Relaxed structures: ScHfAl4

In ScHfAl4, every Al atom was replaced by Ga or In. Each began in the structure of ScHfAl4, and the atoms and the lattice relaxed within its symmetry.

ScHfAl4 (F-43m), relaxed in PBEsol (VASP):
{"group": "F-43m", "cell": {"a": 7.459}, "sites": [["Al", "16e", 0.1248, 0.1248, 0.6248], ["Hf", "4c", 0.25, 0.25, 0.25], ["Sc", "4a", 0, 0, 0]]}

ScHfAl4 (F-43m), relaxed in AM05 (Quantum ESPRESSO):
{"group": "F-43m", "cell": {"a": 7.462}, "sites": [["Al", "16e", 0.1248, 0.1248, 0.6248], ["Hf", "4c", 0.25, 0.25, 0.25], ["Sc", "4a", 0, 0, 0]]}

ScHfGa4 (F-43m), relaxed in PBEsol (VASP):
{"group": "F-43m", "cell": {"a": 7.354}, "sites": [["Ga", "16e", 0.1249, 0.1249, 0.6249], ["Hf", "4c", 0.25, 0.25, 0.25], ["Sc", "4a", 0, 0, 0]]}

ScHfGa4 (F-43m), relaxed in AM05 (Quantum ESPRESSO):
{"group": "F-43m", "cell": {"a": 7.355}, "sites": [["Ga", "16e", 0.1249, 0.1249, 0.6249], ["Hf", "4c", 0.25, 0.25, 0.25], ["Sc", "4a", 0, 0, 0]]}

ScHfIn4 (F-43m), unstable to distortion according to a learned potential, relaxed in PBEsol (VASP):
{"group": "F-43m", "cell": {"a": 8.08}, "sites": [["Hf", "4c", 0.25, 0.25, 0.25], ["In", "16e", 0.1249, 0.1249, 0.6249], ["Sc", "4a", 0, 0, 0]]}

ScHfIn4 (F-43m), unstable to distortion according to a learned potential, relaxed in AM05 (Quantum ESPRESSO):
{"group": "F-43m", "cell": {"a": 8.084}, "sites": [["Hf", "4c", 0.25, 0.25, 0.25], ["In", "16e", 0.1249, 0.1249, 0.6249], ["Sc", "4a", 0, 0, 0]]}

ScHfGa4 (F-43m), held on the lattice of ScHfAl4, relaxed in r2SCAN (VASP):
{"group": "F-43m", "cell": {"a": 7.48}, "sites": [["Ga", "16e", 0.1249, 0.1249, 0.6249], ["Hf", "4c", 0.25, 0.25, 0.25], ["Sc", "4a", 0, 0, 0]]}

ScHfGa4 (F-43m), held on the lattice of ScHfAl4, relaxed in PBEsol (VASP):
{"group": "F-43m", "cell": {"a": 7.46}, "sites": [["Ga", "16e", 0.1249, 0.1249, 0.6249], ["Hf", "4c", 0.25, 0.25, 0.25], ["Sc", "4a", 0, 0, 0]]}

ScHfGa4 (F-43m), held on the lattice of ScHfAl4, relaxed in AM05 (Quantum ESPRESSO):
{"group": "F-43m", "cell": {"a": 7.462}, "sites": [["Ga", "16e", 0.1249, 0.1249, 0.6249], ["Hf", "4c", 0.25, 0.25, 0.25], ["Sc", "4a", 0, 0, 0]]}
